Relaxed structures: Y2Ru2GeSi

A uniaxial stress strained Y2Ru2GeSi along [100]. Positive strain is tensile. Indices refer to the conventional cell of the ordered crystal (Pmn21). The atoms and the rest of the lattice relaxed, so that the only stress is the imposed one.

Y2Ru2GeSi (Pmn21), +0.5% uniaxial strain along [100], relaxed in PBE (VASP):
{"group": "Pmn2_1", "cell": {"a": 4.386, "b": 7.029, "c": 7.191}, "sites": [["Ge", "2a", 0, 0.4506, 0.8935], ["Ru", "2a", 0, 0.0897, 0.9337], ["Ru", "2a", 0, 0.6036, 0.5654], ["Si", "2a", 0, 0.9475, 0.606], ["Y", "2a", 0, 0.26, 0.3114], ["Y", "2a", 0, 0.7673, 0.19]]}

Y2Ru2GeSi (Pmn21), +1% uniaxial strain along [100], relaxed in PBE (VASP):
{"group": "Pmn2_1", "cell": {"a": 4.408, "b": 7.026, "c": 7.166}, "sites": [["Ge", "2a", 0, 0.4503, 0.8936], ["Ru", "2a", 0, 0.0899, 0.9335], ["Ru", "2a", 0, 0.6039, 0.5654], ["Si", "2a", 0, 0.9475, 0.6061], ["Y", "2a", 0, 0.2611, 0.3115], ["Y", "2a", 0, 0.7683, 0.1899]]}

Y2Ru2GeSi (Pmn21), +1.5% uniaxial strain along [100], relaxed in PBE (VASP):
{"group": "Pmn2_1", "cell": {"a": 4.429, "b": 7.022, "c": 7.144}, "sites": [["Ge", "2a", 0, 0.4501, 0.8938], ["Ru", "2a", 0, 0.0901, 0.9333], ["Ru", "2a", 0, 0.6041, 0.5653], ["Si", "2a", 0, 0.9475, 0.6061], ["Y", "2a", 0, 0.2622, 0.3115], ["Y", "2a", 0, 0.7692, 0.1899]]}

Y2Ru2GeSi (Pmn21), +1.5% uniaxial strain along [100], other dimensions held, relaxed in PBE (VASP):
{"group": "Pmn2_1", "cell": {"a": 4.429, "b": 7.035, "c": 7.215}, "sites": [["Ge", "2a", 0, 0.4503, 0.894], ["Ru", "2a", 0, 0.0897, 0.9338], ["Ru", "2a", 0, 0.6038, 0.5651], ["Si", "2a", 0, 0.9473, 0.6058], ["Y", "2a", 0, 0.2612, 0.3106], ["Y", "2a", 0, 0.7685, 0.1908]]}
